Relaxed structures: La2CuO4

In La2CuO4, every Cu atom was replaced by Cr, Fe, Pd or Pt. Each began in the structure of La2CuO4, and the atoms and the lattice relaxed within its symmetry.

La2CuO4 (I4/mmm), unstable to distortion according to a learned potential, relaxed in PBEsol (GPAW):
{"group": "I4/mmm", "cell": {"a": 3.771, "c": 13.047}, "sites": [["Cu", "2a", 0, 0, 0], ["La", "4e", 0, 0, 0.3616], ["O", "4c", 0, 0.5, 0], ["O", "4e", 0, 0, 0.1847]]}

La2CrO4 (I4/mmm), spin-polarized, unstable to distortion according to a learned potential, relaxed in PBEsol (GPAW):
{"group": "I4/mmm", "cell": {"a": 3.844, "c": 12.288}, "sites": [["Cr", "2a", 0, 0, 0], ["La", "4e", 0, 0, 0.3582], ["O", "4c", 0, 0.5, 0], ["O", "4e", 0, 0, 0.1669]]}

La2PdO4 (I4/mmm), unstable to distortion according to a learned potential, relaxed in PBEsol (GPAW):
{"group": "I4/mmm", "cell": {"a": 3.94, "c": 13.014}, "sites": [["La", "4e", 0, 0, 0.3616], ["O", "4c", 0, 0.5, 0], ["O", "4e", 0, 0, 0.192], ["Pd", "2a", 0, 0, 0]]}

La2PdO4 (I4/mmm), held on the lattice of La2CuO4, relaxed in PBEsol (GPAW):
{"group": "I4/mmm", "cell": {"a": 3.771, "c": 13.047}, "sites": [["La", "4e", 0, 0, 0.3607], ["O", "4c", 0, 0.5, 0], ["O", "4e", 0, 0, 0.1911], ["Pd", "2a", 0, 0, 0]]}
